Relaxed structures: ZrNbN2

One point defect at a time was put into ZrNbN2: N vacancy (next to 2 Nb and 4 Zr); C interstitial. The perfect cell has 32 atoms. Its lattice was held, and the atoms relaxed.

A neutral N vacancy (next to 2 Nb and 4 Zr) in ZrNbN2 (Pmma), 32-atom cell, relaxed in PBEsol (VASP):
{"group": "C2/m", "cell": {"a": 10.6, "b": 12.231, "c": 7.617, "beta": 134.09}, "sites": [["N", "2d", 0, 0.5, 0.5], ["N", "4e", 0.25, 0.25, 0], ["N", "4g", 0, 0.1272, 0], ["N", "4g", 0, 0.374, 0], ["N", "4h", 0, 0.2507, 0.5], ["N", "4i", 0.246, 0, 0.9914], ["N", "8j", 0.2485, 0.3745, 0.5], ["Nb", "4i", 0.043, 0.5, 0.2491], ["Nb", "4i", 0.0459, 0, 0.2472], ["Nb", "8j", 0.0421, 0.2485, 0.2528], ["Zr", "8j", 0.2082, 0.3753, 0.7518], ["Zr", "8j", 0.2096, 0.1258, 0.7497]]}

A neutral C interstitial in ZrNbN2 (Pmma), 32-atom cell, relaxed in PBEsol (VASP):
33
Lattice="-5.4708 0 -5.2998 5.4708 0 -5.2998 0 -6.1153 -5.2998" pbc="T T T"
Nb -1.366 -6.07 -14.125
N -0.001 -4.528 -13.226
Nb 1.374 -6.07 -12.324
Zr -1.331 -4.53 -11.5
N -2.838 -6.071 -11.249
N -5.448 -6.07 -10.567
N -0.005 -6.07 -10.598
N 2.741 -6.07 -10.573
N -2.736 -3.042 -10.576
N -0.004 -3.012 -10.573
C -2.592 -6.069 -9.991
Zr 1.36 -4.532 -9.728
Zr -4.131 -4.529 -9.635
Zr 1.34 -1.494 -9.635
Nb -1.38 -3.018 -8.81
Nb 4.09 -3.006 -8.81
Nb -1.276 -6.07 -8.61
N 2.734 -4.508 -7.989
N -2.736 -1.516 -7.989
N -0.005 -4.46 -7.928
N -0.001 -1.496 -7.927
N -2.744 -4.503 -7.848
N 2.727 -1.52 -7.848
Nb 1.226 -6.07 -7.248
Nb -4.093 -3.007 -7.031
Nb 1.378 -3.017 -7.032
Zr -1.331 -1.494 -6.201
Zr -1.361 -4.528 -6.119
Zr 4.11 -1.496 -6.119
N -2.736 -2.982 -5.276
N -0.004 -3.011 -5.273
Zr 1.36 -1.492 -4.428
N -0.005 -1.564 -2.628
